RuFeCoSi (F-43m)

The starting structure is that of Co2FeSi (Fm-3m), with 1/2 of the Co replaced by Ru in one ordered arrangement.

PBEsol: plane-wave DFT (our DFT code), gave the structure
MACE-MPA-0: machine-learned potential, relaxed for itself
r2SCAN: meta-GGA DFT (VASP), at the PBEsol geometry

Computing times, on virtual CPUs of a shared Intel Xeon (Granite Rapids) server
Method | k-points | One run
PBEsol (our DFT code) | 12×12×12 | 79 s on 1 CPU
r2SCAN (VASP) | 12×12×12 | not given
MACE-MPA-0 | n/a | under 1 s on 1 CPU
One run is the wall time to compute the 4-atom cell from scratch, at fixed geometry with those k-points, plus any analysis of its bands, orbitals and charges, which differs between methods.

The density of states is a broadened average over interpolated bands, and can be 20% or more from the value at the Fermi level itself. The orbitals' densities at the program's own Fermi level add up to more than the PBEsol density of states. Two such values in three are over 10% too low, and some by half. Bulk RuFeCoSi was computed with parallel spins. At its relaxed geometry under PBEsol, one antiparallel start ends about 90 meV per magnetic atom higher, and no other order was tried.

The crystal is cubic (F-43m). Its primitive cell in POSCAR format:
RuFeCoSi
1.0
0 2.8554 2.8554
2.8554 0 2.8554
2.8554 2.8554 0
Si Fe Co Ru
1 1 1 1
Direct
0.5 0.5 0.5
0 0 0
0.75 0.75 0.75
0.25 0.25 0.25

Property | Method and value
Formation energy (eV/atom) | PBEsol gives −0.360, MACE-MPA-0 gives −0.323
Spin moment per atom (μB) | PBEsol gives 1.14, r2SCAN gives 1.25
Volume per atom (Å³) | PBEsol gives 11.64, MACE-MPA-0 gives 12.17
Bulk modulus (GPa) | PBEsol gives 247, MACE-MPA-0 gives 241
Density of states at E_F (states/eV per atom) | PBEsol gives 0.52, r2SCAN gives 0.22

It has no band gap in PBEsol, and the states at the Fermi level are mainly Fe d and Co d.

The measured lattice constant a is 5.77 Å (quoted by Bainsla et al., 2016), while PBEsol gives 5.711 Å. The measured volume per atom is 12.01 Å³ (quoted by Bainsla et al., 2016), while PBEsol gives 11.64 Å³. The measured saturation moment per atom is 1.2 μB at 5 K (quoted by Bainsla et al., 2016; it includes the orbital moment), while PBEsol gives 1.14 μB.

At 0 K, PBEsol finds no imaginary vibration at the zone centre.